Relaxed structures: WSiC2

In WSiC2, one C atom in 14 (4-fold site) was replaced by B or N. All runs used one cell of 28 atoms, in which the atoms and the lattice relaxed.

B substituting for C (4-fold site) in WSiC2 (R3m), 1 in 14, relaxed in r2SCAN (VASP):
{"group": "R3", "cell": {"a": 8.224, "c": 16.822}, "sites": [["B", "3a", 0, 0, 0.9347], ["C", "3a", 0, 0, 0.4208], ["C", "9b", 0.0477, 0.8085, 0.0888], ["C", "9b", 0.0484, 0.8096, 0.6069], ["C", "9b", 0.1423, 0.428, 0.4208], ["C", "9b", 0.1494, 0.4317, 0.938], ["Si", "3a", 0, 0, 0.0584], ["Si", "9b", 0.0474, 0.8095, 0.7224], ["Si", "9b", 0.1437, 0.4284, 0.055], ["W", "3a", 0, 0, 0.5481], ["W", "9b", 0.0538, 0.8089, 0.216], ["W", "9b", 0.1343, 0.4182, 0.5481]]}

B substituting for C (4-fold site) in WSiC2 (R3m), 1 in 14, relaxed in PBE (VASP):
{"group": "R3", "cell": {"a": 8.247, "c": 16.926}, "sites": [["B", "3a", 0, 0, 0.935], ["C", "3a", 0, 0, 0.4212], ["C", "9b", 0.0477, 0.8085, 0.0891], ["C", "9b", 0.0479, 0.8094, 0.6067], ["C", "9b", 0.1425, 0.4282, 0.421], ["C", "9b", 0.1482, 0.4311, 0.9384], ["Si", "3a", 0, 0, 0.0586], ["Si", "9b", 0.0474, 0.8094, 0.7222], ["Si", "9b", 0.1435, 0.4283, 0.055], ["W", "3a", 0, 0, 0.5479], ["W", "9b", 0.0522, 0.8091, 0.2158], ["W", "9b", 0.1344, 0.4182, 0.5476]]}

N substituting for C (4-fold site) in WSiC2 (R3m), 1 in 14, relaxed in r2SCAN (VASP):
{"group": "R3", "cell": {"a": 8.18, "c": 16.752}, "sites": [["C", "3a", 0, 0, 0.4225], ["C", "9b", 0.0447, 0.8055, 0.6022], ["C", "9b", 0.0465, 0.807, 0.0879], ["C", "9b", 0.1294, 0.4163, 0.9395], ["C", "9b", 0.143, 0.4287, 0.4198], ["N", "3a", 0, 0, 0.9527], ["Si", "3a", 0, 0, 0.0591], ["Si", "9b", 0.0477, 0.8104, 0.7209], ["Si", "9b", 0.1428, 0.4283, 0.0554], ["W", "3a", 0, 0, 0.5517], ["W", "9b", 0.0399, 0.8162, 0.2157], ["W", "9b", 0.1588, 0.4448, 0.5467]]}

N substituting for C (4-fold site) in WSiC2 (R3m), 1 in 14, relaxed in PBE (VASP):
{"group": "R3", "cell": {"a": 8.207, "c": 16.844}, "sites": [["C", "3a", 0, 0, 0.8513], ["C", "9b", 0.0452, 0.8053, 0.0309], ["C", "9b", 0.0465, 0.8071, 0.5166], ["C", "9b", 0.1314, 0.4165, 0.3682], ["C", "9b", 0.1431, 0.4288, 0.8488], ["N", "3a", 0, 0, 0.3801], ["Si", "3a", 0, 0, 0.4872], ["Si", "9b", 0.0476, 0.8104, 0.1495], ["Si", "9b", 0.1427, 0.4284, 0.484], ["W", "3a", 0, 0, 0.9797], ["W", "9b", 0.0422, 0.8173, 0.6437], ["W", "9b", 0.1566, 0.4426, 0.9755]]}
